Relaxed structures: Cd5STe4

In Cd5STe4, a fraction x of the Te atoms was replaced by Se. Every composition used one cell of 20 atoms with 8 of these sites, and the atoms and the lattice relaxed.

Cd5STe3Se (Pm), relaxed in PBEsol (VASP):
{"group": "Pm", "cell": {"a": 7.679, "b": 4.451, "c": 18.308, "beta": 97.9}, "sites": [["Cd", "1a", 0.1896, 0, 0.5979], ["Cd", "1a", 0.3966, 0, 0.1822], ["Cd", "1a", 0.6065, 0, 0.8134], ["Cd", "1a", 0.8015, 0, 0.4042], ["Cd", "1a", 0.9903, 0, 0.013], ["Cd", "1b", 0.1015, 0.5, 0.8073], ["Cd", "1b", 0.2979, 0.5, 0.3909], ["Cd", "1b", 0.5146, 0.5, 0.0078], ["Cd", "1b", 0.709, 0.5, 0.5976], ["Cd", "1b", 0.8936, 0.5, 0.1876], ["S", "1a", 0.0481, 0, 0.1526], ["S", "1b", 0.5521, 0.5, 0.1474], ["Se", "1a", 0.6522, 0, 0.9593], ["Se", "1a", 0.8482, 0, 0.5498], ["Te", "1a", 0.2534, 0, 0.7521], ["Te", "1a", 0.4524, 0, 0.3371], ["Te", "1b", 0.1526, 0.5, 0.9604], ["Te", "1b", 0.3499, 0.5, 0.5444], ["Te", "1b", 0.7484, 0.5, 0.7523], ["Te", "1b", 0.9417, 0.5, 0.3426]]}

Cd10S2Te3Se5 (Pm), relaxed in PBEsol (VASP):
{"group": "Pm", "cell": {"a": 7.528, "b": 4.364, "c": 17.952, "beta": 97.88}, "sites": [["Cd", "1a", 0.0025, 0, 0.004], ["Cd", "1a", 0.1921, 0, 0.6068], ["Cd", "1a", 0.3975, 0, 0.19], ["Cd", "1a", 0.5897, 0, 0.8111], ["Cd", "1a", 0.79, 0, 0.4005], ["Cd", "1b", 0.1154, 0.5, 0.8097], ["Cd", "1b", 0.3083, 0.5, 0.3893], ["Cd", "1b", 0.5017, 0.5, 0.0078], ["Cd", "1b", 0.7102, 0.5, 0.5989], ["Cd", "1b", 0.8941, 0.5, 0.1831], ["S", "1a", 0.0516, 0, 0.1468], ["S", "1b", 0.5472, 0.5, 0.1499], ["Se", "1a", 0.2482, 0, 0.7558], ["Se", "1a", 0.4501, 0, 0.3397], ["Se", "1a", 0.6508, 0, 0.9594], ["Se", "1a", 0.8503, 0, 0.5487], ["Se", "1b", 0.1548, 0.5, 0.9575], ["Te", "1b", 0.3478, 0.5, 0.5462], ["Te", "1b", 0.7534, 0.5, 0.755], ["Te", "1b", 0.9442, 0.5, 0.3398]]}

Cd5STeSe3 (Pm), relaxed in PBEsol (VASP):
{"group": "Pm", "cell": {"a": 7.48, "b": 4.334, "c": 17.837, "beta": 97.92}, "sites": [["Cd", "1a", 0.002, 0, 0.008], ["Cd", "1a", 0.1912, 0, 0.6078], ["Cd", "1a", 0.3977, 0, 0.1915], ["Cd", "1a", 0.5921, 0, 0.8097], ["Cd", "1a", 0.8008, 0, 0.3928], ["Cd", "1b", 0.1132, 0.5, 0.8117], ["Cd", "1b", 0.2935, 0.5, 0.3866], ["Cd", "1b", 0.5044, 0.5, 0.0092], ["Cd", "1b", 0.7099, 0.5, 0.593], ["Cd", "1b", 0.8966, 0.5, 0.1908], ["S", "1a", 0.0506, 0, 0.1516], ["S", "1b", 0.5505, 0.5, 0.1521], ["Se", "1a", 0.2476, 0, 0.757], ["Se", "1a", 0.4502, 0, 0.341], ["Se", "1a", 0.6516, 0, 0.9589], ["Se", "1a", 0.8525, 0, 0.5426], ["Se", "1b", 0.1548, 0.5, 0.9602], ["Se", "1b", 0.9438, 0.5, 0.3404], ["Te", "1b", 0.3436, 0.5, 0.5444], ["Te", "1b", 0.7533, 0.5, 0.7507]]}

Cd5SSe4 (Cm), relaxed in r2SCAN (VASP):
{"group": "Cm", "cell": {"a": 7.45, "b": 4.307, "c": 17.748, "beta": 98.02}, "sites": [["Cd", "2a", 0.0021, 0, 0.0063], ["Cd", "2a", 0.101, 0.5, 0.8032], ["Cd", "2a", 0.2001, 0, 0.6001], ["Cd", "2a", 0.2991, 0.5, 0.397], ["Cd", "2a", 0.398, 0, 0.1937], ["S", "2a", 0.0505, 0, 0.1514], ["Se", "2a", 0.1513, 0.5, 0.9542], ["Se", "2a", 0.2502, 0, 0.7511], ["Se", "2a", 0.3493, 0.5, 0.548], ["Se", "2a", 0.4483, 0, 0.345]]}
